Relaxed structures: MgMo4Ir5

Films of MgMo4Ir5 with (110) faces were cut to different thicknesses. Each has the bulk's composition, and bare surfaces. The in-plane lattice was held at the bulk's, and all atoms relaxed.

MgMo4Ir5 (P4/mmm), relaxed in PBEsol:
{"group": "P4/mmm", "cell": {"a": 2.77, "c": 19.047}, "sites": [["Ir", "1d", 0.5, 0.5, 0.5], ["Ir", "2h", 0.5, 0.5, 0.1025], ["Ir", "2h", 0.5, 0.5, 0.2995], ["Mg", "1a", 0, 0, 0], ["Mo", "2g", 0, 0, 0.1967], ["Mo", "2g", 0, 0, 0.3989]]}

The (110) surface of MgMo4Ir5 (P4/mmm), 3.9 Å film, relaxed in r2SCAN:
20
Lattice="19.053 0 0 0 3.9404 0 0 0 14.9586" pbc="T T F"
Mg 0 1.97 6.257
Ir 1.873 0 6.518
Ir 17.18 0 6.518
Ir 5.581 0 6.628
Ir 9.527 0 6.632
Ir 13.472 0 6.628
Mo 3.624 1.97 6.627
Mo 15.429 1.97 6.627
Mo 7.562 1.97 6.684
Mo 11.491 1.97 6.684
Mo 3.624 0 8.332
Mo 7.562 0 8.274
Mo 11.491 0 8.274
Mo 15.429 0 8.332
Ir 5.581 1.97 8.331
Ir 9.527 1.97 8.326
Ir 13.472 1.97 8.331
Ir 1.873 1.97 8.44
Ir 17.18 1.97 8.44
Mg 0 0 8.702

The (110) surface of MgMo4Ir5 (P4/mmm), 3.9 Å film, relaxed in PBEsol:
20
Lattice="19.0475 0 0 0 3.917 0 0 0 14.9586" pbc="T T F"
Mg 0 1.958 6.262
Ir 1.91 0 6.525
Ir 17.137 0 6.525
Ir 5.599 0 6.629
Ir 9.524 0 6.637
Ir 13.448 0 6.629
Mo 3.654 1.958 6.623
Mo 15.394 1.958 6.623
Mo 7.567 1.958 6.679
Mo 11.481 1.958 6.679
Mo 3.654 0 8.335
Mo 7.567 0 8.28
Mo 11.481 0 8.28
Mo 15.394 0 8.335
Ir 5.599 1.958 8.329
Ir 9.524 1.958 8.321
Ir 13.448 1.958 8.329
Ir 1.91 1.958 8.434
Ir 17.137 1.958 8.434
Mg 0 0 8.697

The (110) surface of MgMo4Ir5 (P4/mmm), 5.9 Å film, relaxed in r2SCAN:
30
Lattice="19.053 0 0 0 3.9404 0 0 0 16.9172" pbc="T T F"
Mg 0 1.97 6.134
Ir 2.079 0 6.506
Ir 16.974 0 6.506
Mo 3.732 1.97 6.548
Mo 7.595 1.97 6.537
Mo 11.458 1.97 6.537
Mo 15.321 1.97 6.548
Ir 5.742 0 6.62
Ir 9.527 0 6.611
Ir 13.311 0 6.62
Mg 0 0 8.459
Mo 3.813 0 8.459
Mo 7.62 0 8.459
Mo 11.433 0 8.459
Mo 15.24 0 8.459
Ir 1.984 1.97 8.459
Ir 5.741 1.97 8.459
Ir 9.527 1.97 8.459
Ir 13.312 1.97 8.459
Ir 17.069 1.97 8.459
Ir 5.742 0 10.297
Ir 9.527 0 10.306
Ir 13.311 0 10.297
Ir 2.079 0 10.411
Ir 16.974 0 10.411
Mo 3.732 1.97 10.369
Mo 7.595 1.97 10.38
Mo 11.458 1.97 10.38
Mo 15.321 1.97 10.369
Mg 0 1.97 10.783

The (110) surface of MgMo4Ir5 (P4/mmm), 5.9 Å film, relaxed in PBEsol:
30
Lattice="19.0475 0 0 0 3.917 0 0 0 16.9172" pbc="T T F"
Mg 0 1.958 6.145
Ir 2.097 0 6.523
Ir 16.951 0 6.523
Mo 7.603 1.958 6.54
Mo 11.444 1.958 6.54
Ir 5.754 0 6.626
Ir 9.524 0 6.62
Ir 13.294 0 6.626
Mo 3.764 1.958 6.554
Mo 15.283 1.958 6.554
Mg 0 0 8.459
Mo 3.833 0 8.459
Mo 7.625 0 8.459
Mo 11.422 0 8.459
Mo 15.215 0 8.459
Ir 2.018 1.958 8.459
Ir 5.753 1.958 8.459
Ir 9.524 1.958 8.459
Ir 13.295 1.958 8.459
Ir 17.029 1.958 8.459
Ir 5.754 0 10.291
Ir 9.524 0 10.297
Ir 13.294 0 10.291
Ir 2.097 0 10.394
Ir 16.951 0 10.394
Mo 3.764 1.958 10.363
Mo 7.603 1.958 10.377
Mo 11.444 1.958 10.377
Mo 15.283 1.958 10.363
Mg 0 1.958 10.773

The (110) surface of MgMo4Ir5 (P4/mmm), 7.8 Å film, relaxed in r2SCAN:
40
Lattice="19.053 0 0 0 3.9404 0 0 0 18.8757" pbc="T T F"
Mg 0 1.97 6.023
Ir 2.017 0 6.43
Ir 17.036 0 6.43
Ir 5.607 0 6.628
Ir 9.527 0 6.645
Ir 13.446 0 6.628
Mo 3.671 1.97 6.639
Mo 7.586 1.97 6.649
Mo 11.467 1.97 6.649
Mo 15.382 1.97 6.639
Mg 0 0 8.281
Mo 7.57 0 8.362
Mo 11.483 0 8.362
Ir 1.831 1.97 8.44
Ir 17.222 1.97 8.44
Mo 3.678 0 8.457
Mo 15.375 0 8.457
Ir 5.635 1.97 8.47
Ir 9.527 1.97 8.468
Ir 13.418 1.97 8.47
Ir 1.831 0 10.436
Ir 5.635 0 10.406
Ir 9.527 0 10.408
Ir 13.418 0 10.406
Ir 17.222 0 10.436
Mo 3.678 1.97 10.419
Mo 15.375 1.97 10.419
Mo 7.57 1.97 10.514
Mo 11.483 1.97 10.514
Mg 0 1.97 10.595
Mo 3.671 0 12.237
Mo 7.586 0 12.227
Mo 11.467 0 12.227
Mo 15.382 0 12.237
Ir 5.607 1.97 12.248
Ir 9.527 1.97 12.23
Ir 13.446 1.97 12.248
Ir 2.017 1.97 12.445
Ir 17.036 1.97 12.445
Mg 0 0 12.853

The (110) surface of MgMo4Ir5 (P4/mmm), 7.8 Å film, relaxed in PBEsol:
40
Lattice="19.0475 0 0 0 3.917 0 0 0 18.8757" pbc="T T F"
Mg 0 1.958 6.036
Ir 2.041 0 6.455
Ir 17.007 0 6.455
Ir 5.629 0 6.639
Ir 13.419 0 6.639
Mo 3.698 1.958 6.643
Mo 15.35 1.958 6.643
Ir 9.524 0 6.658
Mo 7.591 1.958 6.655
Mo 11.457 1.958 6.655
Mg 0 0 8.293
Mo 7.578 0 8.379
Mo 11.47 0 8.379
Ir 1.87 1.958 8.447
Ir 17.178 1.958 8.447
Mo 3.706 0 8.462
Mo 15.342 0 8.462
Ir 5.65 1.958 8.472
Ir 9.524 1.958 8.471
Ir 13.397 1.958 8.472
Ir 1.87 0 10.428
Ir 5.65 0 10.403
Ir 9.524 0 10.404
Ir 13.397 0 10.403
Ir 17.178 0 10.428
Mo 3.706 1.958 10.413
Mo 15.342 1.958 10.413
Mo 7.578 1.958 10.497
Mo 11.47 1.958 10.497
Mg 0 1.958 10.583
Mo 3.698 0 12.233
Mo 7.591 0 12.22
Mo 11.457 0 12.22
Mo 15.35 0 12.233
Ir 5.629 1.958 12.237
Ir 9.524 1.958 12.217
Ir 13.419 1.958 12.237
Ir 2.041 1.958 12.421
Ir 17.007 1.958 12.421
Mg 0 0 12.84
